Relaxed structures: Zn5SSe2Te2

A uniaxial stress strained Zn5SSe2Te2 along [11-20]. Positive strain is tensile. Indices refer to the conventional cell of the ordered crystal (R3m). The atoms and the rest of the lattice relaxed, so that the only stress is the imposed one.

Zn5SSe2Te2 (R3m), -1.2% uniaxial strain along [11-20], relaxed in PBE (VASP):
{"group": "Cm", "cell": {"a": 7.217, "b": 4.099, "c": 17.141, "beta": 98.41}, "sites": [["S", "2a", 0.4509, 0.5, 0.8545], ["Se", "2a", 0.1498, 0, 0.4515], ["Se", "2a", 0.3463, 0, 0.0408], ["Te", "2a", 0.0522, 0.5, 0.6581], ["Te", "2a", 0.2489, 0.5, 0.2475], ["Zn", "2a", 0.1046, 0.5, 0.8153], ["Zn", "2a", 0.2002, 0, 0.5973], ["Zn", "2a", 0.3019, 0.5, 0.4047], ["Zn", "2a", 0.3969, 0, 0.1865], ["Zn", "2a", 0.4983, 0.5, 0.9938]]}

Zn5SSe2Te2 (R3m), +1.2% uniaxial strain along [11-20], relaxed in PBE (VASP):
{"group": "Cm", "cell": {"a": 7.155, "b": 4.199, "c": 17.032, "beta": 97.69}, "sites": [["S", "2a", 0.0481, 0, 0.1458], ["Se", "2a", 0.1523, 0.5, 0.9595], ["Se", "2a", 0.3489, 0.5, 0.5488], ["Te", "2a", 0.2508, 0, 0.753], ["Te", "2a", 0.4472, 0, 0.3424], ["Zn", "2a", 0.002, 0, 0.0059], ["Zn", "2a", 0.1057, 0.5, 0.813], ["Zn", "2a", 0.1986, 0, 0.595], ["Zn", "2a", 0.302, 0.5, 0.4022], ["Zn", "2a", 0.3944, 0, 0.1844]]}

Zn5SSe2Te2 (R3m), +2.4% uniaxial strain along [11-20], relaxed in PBE (VASP):
{"group": "Cm", "cell": {"a": 7.124, "b": 4.249, "c": 16.978, "beta": 97.32}, "sites": [["S", "2a", 0.0477, 0, 0.1459], ["Se", "2a", 0.1516, 0.5, 0.9596], ["Se", "2a", 0.3483, 0.5, 0.549], ["Te", "2a", 0.2506, 0, 0.7532], ["Te", "2a", 0.4471, 0, 0.3427], ["Zn", "2a", 0.0021, 0, 0.0057], ["Zn", "2a", 0.1068, 0.5, 0.8127], ["Zn", "2a", 0.1988, 0, 0.5949], ["Zn", "2a", 0.3032, 0.5, 0.402], ["Zn", "2a", 0.3938, 0, 0.1844]]}

Zn5SSe2Te2 (R3m), +2.4% uniaxial strain along [11-20], other dimensions held, relaxed in PBE (VASP):
{"group": "Cm", "cell": {"a": 7.186, "b": 4.249, "c": 17.086, "beta": 98.06}, "sites": [["S", "2a", 0.0484, 0, 0.1457], ["Se", "2a", 0.1517, 0.5, 0.9594], ["Se", "2a", 0.3486, 0.5, 0.5489], ["Te", "2a", 0.25, 0, 0.7532], ["Te", "2a", 0.4466, 0, 0.3428], ["Zn", "2a", 0.0021, 0, 0.0057], ["Zn", "2a", 0.1062, 0.5, 0.8127], ["Zn", "2a", 0.1991, 0, 0.5949], ["Zn", "2a", 0.3026, 0.5, 0.402], ["Zn", "2a", 0.3946, 0, 0.1846]]}
